Relaxed structures: InAl3N4

In InAl3N4, one Al atom in 12 (site 1 of 3) was replaced by Ga or Cd. All runs used one cell of 32 atoms, in which the atoms and the lattice relaxed.

Ga substituting for Al (site 1 of 3) in InAl3N4 (R3m), 1 in 12, relaxed in r2SCAN:
{"group": "R3m", "cell": {"a": 6.394, "c": 31.726}, "sites": [["Al", "3a", 0, 0, 0.2453], ["Al", "3a", 0, 0, 0.4996], ["Al", "9b", 0.1667, 0.3334, 0.5786], ["Al", "9b", 0.1668, 0.3335, 0.0875], ["Al", "9b", 0.167, 0.3341, 0.8332], ["Ga", "3a", 0, 0, 0.7543], ["In", "3a", 0, 0, 0.9993], ["In", "9b", 0.0018, 0.5009, 0.9988], ["N", "3a", 0, 0, 0.186], ["N", "3a", 0, 0, 0.4401], ["N", "3a", 0, 0, 0.6941], ["N", "3a", 0, 0, 0.9304], ["N", "9b", 0.0002, 0.5001, 0.9302], ["N", "9b", 0.1667, 0.3334, 0.519], ["N", "9b", 0.1668, 0.3335, 0.029], ["N", "9b", 0.1704, 0.3408, 0.7739]]}

Ga substituting for Al (site 1 of 3) in InAl3N4 (R3m), 1 in 12, relaxed in PBEsol:
{"group": "R3m", "cell": {"a": 6.399, "c": 31.712}, "sites": [["Al", "3a", 0, 0, 0.2455], ["Al", "3a", 0, 0, 0.4997], ["Al", "9b", 0.1667, 0.3334, 0.5788], ["Al", "9b", 0.1668, 0.3336, 0.0875], ["Al", "9b", 0.167, 0.334, 0.8333], ["Ga", "3a", 0, 0, 0.7543], ["In", "3a", 0, 0, 0.9992], ["In", "9b", 0.0017, 0.5008, 0.9988], ["N", "3a", 0, 0, 0.1859], ["N", "3a", 0, 0, 0.44], ["N", "3a", 0, 0, 0.694], ["N", "3a", 0, 0, 0.9306], ["N", "9b", 0.0002, 0.5001, 0.9304], ["N", "9b", 0.1667, 0.3334, 0.519], ["N", "9b", 0.1668, 0.3335, 0.0288], ["N", "9b", 0.1702, 0.3405, 0.7738]]}

Ga substituting for Al (site 1 of 3) in InAl3N4 (R3m), 1 in 12, relaxed in HSE06:
{"group": "R3m", "cell": {"a": 6.389, "c": 31.64}, "sites": [["Al", "3a", 0, 0, 0.5004], ["Al", "3a", 0, 0, 0.7546], ["Al", "9b", 0.0001, 0.5, 0.2459], ["Al", "9b", 0.0001, 0.5, 0.7547], ["Al", "9b", 0.0009, 0.5004, 0.5001], ["Ga", "3a", 0, 0, 0.2458], ["In", "3a", 0, 0, 0.0006], ["In", "9b", 0.1675, 0.3351, 0.3344], ["N", "3a", 0, 0, 0.0693], ["N", "3a", 0, 0, 0.3062], ["N", "3a", 0, 0, 0.56], ["N", "3a", 0, 0, 0.814], ["N", "9b", 0.0001, 0.5001, 0.8143], ["N", "9b", 0.0002, 0.5001, 0.3046], ["N", "9b", 0.0073, 0.5037, 0.5595], ["N", "9b", 0.1668, 0.3336, 0.4029]]}

Cd substituting for Al (site 1 of 3) in InAl3N4 (R3m), 1 in 12, spin-polarized, relaxed in r2SCAN:
{"group": "R3m", "cell": {"a": 6.431, "c": 32.066}, "sites": [["Al", "3a", 0, 0, 0.5002], ["Al", "3a", 0, 0, 0.7548], ["Al", "9b", 0.0002, 0.5001, 0.2453], ["Al", "9b", 0.0046, 0.5023, 0.4991], ["Al", "9b", 0.1667, 0.3334, 0.0882], ["Cd", "3a", 0, 0, 0.2469], ["In", "3a", 0, 0, 0.0002], ["In", "9b", 0.1707, 0.3414, 0.3361], ["N", "3a", 0, 0, 0.069], ["N", "3a", 0, 0, 0.3135], ["N", "3a", 0, 0, 0.5597], ["N", "3a", 0, 0, 0.8125], ["N", "9b", 0.0002, 0.5001, 0.8141], ["N", "9b", 0.0014, 0.5007, 0.304], ["N", "9b", 0.0355, 0.5178, 0.5571], ["N", "9b", 0.1675, 0.3351, 0.4038]]}

Cd substituting for Al (site 1 of 3) in InAl3N4 (R3m), 1 in 12, spin-polarized, relaxed in PBEsol:
{"group": "R3m", "cell": {"a": 6.432, "c": 32.044}, "sites": [["Al", "3a", 0, 0, 0.2454], ["Al", "3a", 0, 0, 0.4998], ["Al", "9b", 0, 0.5, 0.2452], ["Al", "9b", 0.1667, 0.3334, 0.088], ["Al", "9b", 0.1689, 0.3378, 0.8341], ["Cd", "3a", 0, 0, 0.7538], ["In", "3a", 0, 0, 0.9995], ["In", "9b", 0.0072, 0.5036, 0.9973], ["N", "3a", 0, 0, 0.1875], ["N", "3a", 0, 0, 0.4401], ["N", "3a", 0, 0, 0.6873], ["N", "3a", 0, 0, 0.931], ["N", "9b", 0.0014, 0.5007, 0.9297], ["N", "9b", 0.1667, 0.3334, 0.5192], ["N", "9b", 0.1673, 0.3345, 0.029], ["N", "9b", 0.1838, 0.3677, 0.776]]}
